Relaxed structures: Ca2SnBiO6

In Ca2SnBiO6, every Sn atom was replaced by Ti, Nb or Pb. Each began in the structure of Ca2SnBiO6, and the atoms and the lattice relaxed within its symmetry.

Ca2SnBiO6 (R3), relaxed in PBEsol (VASP):
{"group": "R3", "cell": {"a": 5.726, "c": 14.654}, "sites": [["Bi", "3a", 0, 0, 0.7802], ["Ca", "3a", 0, 0, 0.0008], ["Ca", "3a", 0, 0, 0.5034], ["O", "9b", 0.0092, 0.3938, 0.5496], ["O", "9b", 0.0346, 0.6306, 0.0442], ["Sn", "3a", 0, 0, 0.2832]]}

Ca2TiBiO6 (R3), unstable to distortion according to a learned potential, relaxed in PBEsol (VASP):
{"group": "R3", "cell": {"a": 5.629, "c": 14.299}, "sites": [["Bi", "3a", 0, 0, 0.221], ["Ca", "3a", 0, 0, 0.495], ["Ca", "3a", 0, 0, 0.9967], ["O", "9b", 0.0107, 0.4043, 0.4493], ["O", "9b", 0.0789, 0.7055, 0.2907], ["Ti", "3a", 0, 0, 0.7187]]}

Ca2NbBiO6 (R3), relaxed in PBEsol (VASP):
{"group": "R3", "cell": {"a": 5.69, "c": 15.117}, "sites": [["Bi", "3a", 0, 0, 0.229], ["Ca", "3a", 0, 0, 0.0076], ["Ca", "3a", 0, 0, 0.5026], ["Nb", "3a", 0, 0, 0.7175], ["O", "9b", 0.0193, 0.3882, 0.442], ["O", "9b", 0.067, 0.6857, 0.2896]]}

Ca2PbBiO6 (R3), relaxed in PBEsol (VASP):
{"group": "R3", "cell": {"a": 5.795, "c": 15.001}, "sites": [["Bi", "3a", 0, 0, 0.7813], ["Ca", "3a", 0, 0, 0.4988], ["Ca", "3a", 0, 0, 0.9989], ["O", "9b", 0.0253, 0.632, 0.048], ["O", "9b", 0.0266, 0.3931, 0.5483], ["Pb", "3a", 0, 0, 0.2806]]}

Ca2TiBiO6 (R3), held on the lattice of Ca2SnBiO6, relaxed in r2SCAN (VASP):
{"group": "R3", "cell": {"a": 5.744, "c": 14.658}, "sites": [["Bi", "3a", 0, 0, 0.2223], ["Ca", "3a", 0, 0, 0.4972], ["Ca", "3a", 0, 0, 0.9988], ["O", "9b", 0.0146, 0.4084, 0.4478], ["O", "9b", 0.0797, 0.7104, 0.2899], ["Ti", "3a", 0, 0, 0.7198]]}

Ca2TiBiO6 (R3), held on the lattice of Ca2SnBiO6, relaxed in PBEsol (VASP):
{"group": "R3", "cell": {"a": 5.726, "c": 14.654}, "sites": [["Bi", "3a", 0, 0, 0.2225], ["Ca", "3a", 0, 0, 0.4984], ["Ca", "3a", 0, 0, 0.9998], ["O", "9b", 0.0143, 0.4069, 0.4473], ["O", "9b", 0.0784, 0.7065, 0.2895], ["Ti", "3a", 0, 0, 0.7201]]}
